Relaxed structures: ReSnTeS2Se

Biaxial strain was applied to ReSnTeS2Se in the (010) plane. Positive strain is tensile. Indices refer to the conventional cell of the ordered crystal (Cm). The atoms and the rest of the lattice relaxed, so that the only stress is the imposed one.

ReSnTeS2Se (Cm), relaxed in r2SCAN:
{"group": "Cm", "cell": {"a": 12.487, "b": 7.06, "c": 9.135, "beta": 132.3}, "sites": [["Re", "4b", 0.2544, 0.2984, 0.997], ["S", "2a", 0.0547, 0.5, 0.8305], ["S", "2a", 0.413, 0, 0.1341], ["S", "4b", 0.2838, 0.265, 0.2913], ["Se", "4b", 0.2234, 0.2564, 0.7114], ["Sn", "2a", 0.4745, 0, 0.4635], ["Sn", "2a", 0.4871, 0.5, 0.5104], ["Te", "2a", 0.0555, 0, 0.8726], ["Te", "2a", 0.492, 0.5, 0.1894]]}

ReSnTeS2Se (Cm), relaxed in PBEsol:
{"group": "Cm", "cell": {"a": 11.742, "b": 6.998, "c": 8.95, "beta": 130.88}, "sites": [["Re", "4b", 0.2522, 0.2969, 0.9996], ["S", "2a", 0.0456, 0.5, 0.8277], ["S", "2a", 0.4145, 0, 0.1311], ["S", "4b", 0.2742, 0.2677, 0.2846], ["Se", "4b", 0.2352, 0.2578, 0.7185], ["Sn", "2a", 0.4775, 0, 0.4659], ["Sn", "2a", 0.492, 0.5, 0.5115], ["Te", "2a", 0.0005, 0, 0.1898], ["Te", "2a", 0.0467, 0, 0.8687]]}

ReSnTeS2Se (Cm), -3% biaxial strain in the (010) plane, relaxed in r2SCAN:
{"group": "Cm", "cell": {"a": 12.109, "b": 7.135, "c": 8.861, "beta": 132.3}, "sites": [["Re", "4b", 0.2533, 0.2995, 0.9989], ["S", "2a", 0.0485, 0.5, 0.8279], ["S", "2a", 0.4138, 0, 0.1304], ["S", "4b", 0.2822, 0.2665, 0.2964], ["Se", "4b", 0.2246, 0.2587, 0.7044], ["Sn", "2a", 0.4775, 0, 0.4665], ["Sn", "2a", 0.4914, 0.5, 0.5127], ["Te", "2a", 0.0524, 0, 0.8742], ["Te", "2a", 0.4964, 0.5, 0.189]]}

ReSnTeS2Se (Cm), -3% biaxial strain in the (010) plane, relaxed in PBEsol:
{"group": "Cm", "cell": {"a": 11.391, "b": 7.097, "c": 8.681, "beta": 130.87}, "sites": [["Re", "4b", 0.2509, 0.2969, 0.001], ["S", "2a", 0.0401, 0.5, 0.8268], ["S", "2a", 0.4144, 0, 0.1266], ["S", "4b", 0.2727, 0.2702, 0.2907], ["Se", "4b", 0.2362, 0.2615, 0.7105], ["Sn", "2a", 0.4789, 0, 0.4682], ["Sn", "2a", 0.4974, 0.5, 0.5142], ["Te", "2a", 0.0042, 0, 0.1898], ["Te", "2a", 0.0453, 0, 0.8702]]}

ReSnTeS2Se (Cm), -1.5% biaxial strain in the (010) plane, relaxed in r2SCAN:
{"group": "Cm", "cell": {"a": 12.296, "b": 7.093, "c": 8.998, "beta": 132.3}, "sites": [["Re", "4b", 0.2538, 0.299, 0.998], ["S", "2a", 0.0514, 0.5, 0.8289], ["S", "2a", 0.4137, 0, 0.1326], ["S", "4b", 0.283, 0.2656, 0.2937], ["Se", "4b", 0.2239, 0.2574, 0.7079], ["Sn", "2a", 0.4762, 0, 0.4652], ["Sn", "2a", 0.4893, 0.5, 0.5116], ["Te", "2a", 0.0537, 0, 0.8732], ["Te", "2a", 0.4943, 0.5, 0.1892]]}

ReSnTeS2Se (Cm), -1.5% biaxial strain in the (010) plane, relaxed in PBEsol:
{"group": "Cm", "cell": {"a": 11.567, "b": 7.045, "c": 8.815, "beta": 130.87}, "sites": [["Re", "4b", 0.2516, 0.2969, 0.0005], ["S", "2a", 0.0428, 0.5, 0.827], ["S", "2a", 0.4144, 0, 0.1289], ["S", "4b", 0.2735, 0.2689, 0.2874], ["Se", "4b", 0.2356, 0.2594, 0.7145], ["Sn", "2a", 0.4786, 0, 0.4673], ["Sn", "2a", 0.4949, 0.5, 0.513], ["Te", "2a", 0.0024, 0, 0.1897], ["Te", "2a", 0.0457, 0, 0.8693]]}

ReSnTeS2Se (Cm), +1.5% biaxial strain in the (010) plane, relaxed in r2SCAN:
{"group": "Cm", "cell": {"a": 12.671, "b": 7.033, "c": 9.272, "beta": 132.3}, "sites": [["Re", "4b", 0.2549, 0.2975, 0.9958], ["S", "2a", 0.0582, 0.5, 0.8329], ["S", "2a", 0.4122, 0, 0.1353], ["S", "4b", 0.2844, 0.2645, 0.2892], ["Se", "4b", 0.2233, 0.2556, 0.7151], ["Sn", "2a", 0.4723, 0, 0.4612], ["Sn", "2a", 0.4849, 0.5, 0.5088], ["Te", "2a", 0.0574, 0, 0.8718], ["Te", "2a", 0.4898, 0.5, 0.1898]]}

ReSnTeS2Se (Cm), +1.5% biaxial strain in the (010) plane, relaxed in PBEsol:
{"group": "Cm", "cell": {"a": 11.92, "b": 6.96, "c": 9.084, "beta": 130.87}, "sites": [["Re", "4b", 0.2529, 0.2966, 0.9988], ["S", "2a", 0.0488, 0.5, 0.8293], ["S", "2a", 0.414, 0, 0.1325], ["S", "4b", 0.2751, 0.2668, 0.2821], ["Se", "4b", 0.2348, 0.2561, 0.7223], ["Sn", "2a", 0.4758, 0, 0.4637], ["Sn", "2a", 0.4894, 0.5, 0.5102], ["Te", "2a", 0.048, 0, 0.8684], ["Te", "2a", 0.4983, 0.5, 0.1895]]}

ReSnTeS2Se (Cm), +3% biaxial strain in the (010) plane, relaxed in r2SCAN:
{"group": "Cm", "cell": {"a": 12.858, "b": 7.009, "c": 9.409, "beta": 132.3}, "sites": [["Re", "4b", 0.2554, 0.2965, 0.9946], ["S", "2a", 0.0621, 0.5, 0.8362], ["S", "2a", 0.4111, 0, 0.136], ["S", "4b", 0.285, 0.2643, 0.2874], ["Se", "4b", 0.2234, 0.2551, 0.7189], ["Sn", "2a", 0.4695, 0, 0.4578], ["Sn", "2a", 0.4828, 0.5, 0.5071], ["Te", "2a", 0.0597, 0, 0.8712], ["Te", "2a", 0.4874, 0.5, 0.19]]}

ReSnTeS2Se (Cm), +3% biaxial strain in the (010) plane, relaxed in PBEsol:
{"group": "Cm", "cell": {"a": 12.096, "b": 6.929, "c": 9.218, "beta": 130.87}, "sites": [["Re", "4b", 0.2536, 0.2961, 0.9978], ["S", "2a", 0.0523, 0.5, 0.8318], ["S", "2a", 0.4135, 0, 0.1339], ["S", "4b", 0.2759, 0.2662, 0.2797], ["Se", "4b", 0.2346, 0.2549, 0.726], ["Sn", "2a", 0.4733, 0, 0.461], ["Sn", "2a", 0.4868, 0.5, 0.5088], ["Te", "2a", 0.0498, 0, 0.8683], ["Te", "2a", 0.4961, 0.5, 0.1892]]}

ReSnTeS2Se (Cm), +3% biaxial strain in the (010) plane, other dimensions held, relaxed in r2SCAN:
{"group": "Cm", "cell": {"a": 12.858, "b": 7.059, "c": 9.409, "beta": 132.3}, "sites": [["Re", "4b", 0.2552, 0.2967, 0.9946], ["S", "2a", 0.0627, 0.5, 0.8373], ["S", "2a", 0.4102, 0, 0.1352], ["S", "4b", 0.2856, 0.2647, 0.2878], ["Se", "4b", 0.2231, 0.2557, 0.7188], ["Sn", "2a", 0.469, 0, 0.4573], ["Sn", "2a", 0.4832, 0.5, 0.507], ["Te", "2a", 0.0602, 0, 0.8714], ["Te", "2a", 0.4867, 0.5, 0.189]]}

ReSnTeS2Se (Cm), +3% biaxial strain in the (010) plane, other dimensions held, relaxed in PBEsol:
{"group": "Cm", "cell": {"a": 12.096, "b": 6.998, "c": 9.218, "beta": 130.87}, "sites": [["Re", "4b", 0.2534, 0.2965, 0.9978], ["S", "2a", 0.0531, 0.5, 0.8335], ["S", "2a", 0.4117, 0, 0.1326], ["S", "4b", 0.2769, 0.2671, 0.2806], ["Se", "4b", 0.2341, 0.2563, 0.7258], ["Sn", "2a", 0.4724, 0, 0.4602], ["Sn", "2a", 0.488, 0.5, 0.5088], ["Te", "2a", 0.0509, 0, 0.8687], ["Te", "2a", 0.4952, 0.5, 0.1877]]}
